Relaxed structures: ZrAu2Ga

In ZrAu2Ga, every Au atom was replaced by Cu, Zn or Ag. Each began in the structure of ZrAu2Ga, and the atoms and the lattice relaxed within its symmetry.

ZrAu2Ga (I4/mmm), relaxed in PBEsol (our DFT code):
{"group": "I4/mmm", "cell": {"a": 4.269, "c": 7.795}, "sites": [["Au", "4d", 0, 0.5, 0.25], ["Ga", "2b", 0, 0, 0.5], ["Zr", "2a", 0, 0, 0]]}

ZrAu2Ga (I4/mmm), relaxed in r2SCAN+SOC (our DFT code):
{"group": "I4/mmm", "cell": {"a": 4.295, "c": 7.836}, "sites": [["Au", "4d", 0, 0.5, 0.25], ["Ga", "2b", 0, 0, 0.5], ["Zr", "2a", 0, 0, 0]]}

ZrAu2Ga (I4/mmm), relaxed in OFR2 (VASP):
{"group": "I4/mmm", "cell": {"a": 4.261, "c": 7.847}, "sites": [["Au", "4d", 0, 0.5, 0.25], ["Ga", "2b", 0, 0, 0.5], ["Zr", "2a", 0, 0, 0]]}

ZrCu2Ga (Fm-3m), relaxed in OFR2 (VASP):
{"group": "Fm-3m", "cell": {"a": 6.148}, "sites": [["Cu", "8c", 0.25, 0.25, 0.25], ["Ga", "4b", 0, 0, 0.5], ["Zr", "4a", 0, 0, 0]]}

ZrZn2Ga (I4/mmm), unstable to distortion according to a learned potential, relaxed in r2SCAN+SOC (our DFT code):
{"group": "I4/mmm", "cell": {"a": 3.977, "c": 8.543}, "sites": [["Ga", "2b", 0, 0, 0.5], ["Zn", "4d", 0, 0.5, 0.25], ["Zr", "2a", 0, 0, 0]]}

ZrZn2Ga (I4/mmm), unstable to distortion according to a learned potential, relaxed in OFR2 (VASP):
{"group": "I4/mmm", "cell": {"a": 3.952, "c": 8.478}, "sites": [["Ga", "2b", 0, 0, 0.5], ["Zn", "4d", 0, 0.5, 0.25], ["Zr", "2a", 0, 0, 0]]}

ZrAg2Ga (I4/mmm), relaxed in PBEsol (our DFT code):
{"group": "I4/mmm", "cell": {"a": 4.226, "c": 7.862}, "sites": [["Ag", "4d", 0, 0.5, 0.25], ["Ga", "2b", 0, 0, 0.5], ["Zr", "2a", 0, 0, 0]]}

ZrAg2Ga (I4/mmm), relaxed in r2SCAN+SOC (our DFT code):
{"group": "I4/mmm", "cell": {"a": 4.211, "c": 8.141}, "sites": [["Ag", "4d", 0, 0.5, 0.25], ["Ga", "2b", 0, 0, 0.5], ["Zr", "2a", 0, 0, 0]]}

ZrAg2Ga (I4/mmm), relaxed in OFR2 (VASP):
{"group": "I4/mmm", "cell": {"a": 4.188, "c": 8.051}, "sites": [["Ag", "4d", 0, 0.5, 0.25], ["Ga", "2b", 0, 0, 0.5], ["Zr", "2a", 0, 0, 0]]}

ZrZn2Ga (I4/mmm), held on the lattice of ZrAu2Ga, relaxed in r2SCAN (our DFT code):
{"group": "I4/mmm", "cell": {"a": 4.292, "c": 7.889}, "sites": [["Ga", "2b", 0, 0, 0.5], ["Zn", "4d", 0, 0.5, 0.25], ["Zr", "2a", 0, 0, 0]]}

ZrZn2Ga (I4/mmm), held on the lattice of ZrAu2Ga, relaxed in PBEsol (our DFT code):
{"group": "I4/mmm", "cell": {"a": 4.269, "c": 7.795}, "sites": [["Ga", "2b", 0, 0, 0.5], ["Zn", "4d", 0, 0.5, 0.25], ["Zr", "2a", 0, 0, 0]]}

ZrZn2Ga (I4/mmm), held on the lattice of ZrAu2Ga, relaxed in r2SCAN+SOC (our DFT code):
{"group": "I4/mmm", "cell": {"a": 4.296, "c": 7.834}, "sites": [["Ga", "2b", 0, 0, 0.5], ["Zn", "4d", 0, 0.5, 0.25], ["Zr", "2a", 0, 0, 0]]}

ZrZn2Ga (I4/mmm), held on the lattice of ZrAu2Ga, relaxed in OFR2 (VASP):
{"group": "I4/mmm", "cell": {"a": 4.261, "c": 7.847}, "sites": [["Ga", "2b", 0, 0, 0.5], ["Zn", "4d", 0, 0.5, 0.25], ["Zr", "2a", 0, 0, 0]]}
